Au4In3 (I4/mmm)

Au4In3 was modelled from Au4Al3 (I4/mmm) by replacing Al by In.

How was it computed?
The DFT code relaxed the cell in r2SCAN, with the DFT code's soft PAW datasets, plane waves to 500 eV, Gaussian smearing of 0.1 eV. A copy was also relaxed with PBEsol and the machine-learned potential PET-OMat-S.

Computing times, on virtual CPUs of a shared Intel Xeon server
Method | k-points | One run
r2SCAN | 12×12×12 | 4.7 min on 2 CPUs
PBEsol | 12×12×12 | 3.2 min on 2 CPUs
HSE06 | 10×10×10 | 1.8 min on 16 CPUs
PET-OMat-S | n/a | under 1 s on 1 CPU
One run is the wall time to compute the 7-atom cell from scratch, at fixed geometry with those k-points, plus any analysis of its bands, orbitals and charges, which differs between methods.

A machine-learned potential finds that this structure, once disturbed, distorts and gains at least 56 meV per atom. The density of states is a broadened average over interpolated bands, and can be 20% or more from the value at the Fermi level itself.

Where are the atoms?
Tetragonal, I4/mmm (No. 139), with a = 3.807 Å, c = 19.598 Å
In 2a (0, 0, 0), 4e (0, 0, 0.2941)
Au 4e (0, 0, 0.1485), 4e (0, 0, 0.4310)

What does the calculation predict?
Property | Method and value
Formation energy (eV/atom) | r2SCAN gives −0.176, PBEsol gives −0.146, PET-OMat-S gives −0.152
Volume per atom (Å³) | r2SCAN gives 20.29, PBEsol gives 19.55, PET-OMat-S gives 20.98
Density of states at E_F (states/eV per atom) | r2SCAN gives 0.27, PBEsol gives 0.28
Highest phonon at Γ (cm⁻¹) | r2SCAN gives 186, PBEsol gives 181, PET-OMat-S gives 171

It has no band gap in r2SCAN. It has none in HSE06 either.

What is known of its stability?
At 0 K, r2SCAN finds a vibration that is very soft or unstable, though PBEsol finds no imaginary vibration at the zone centre.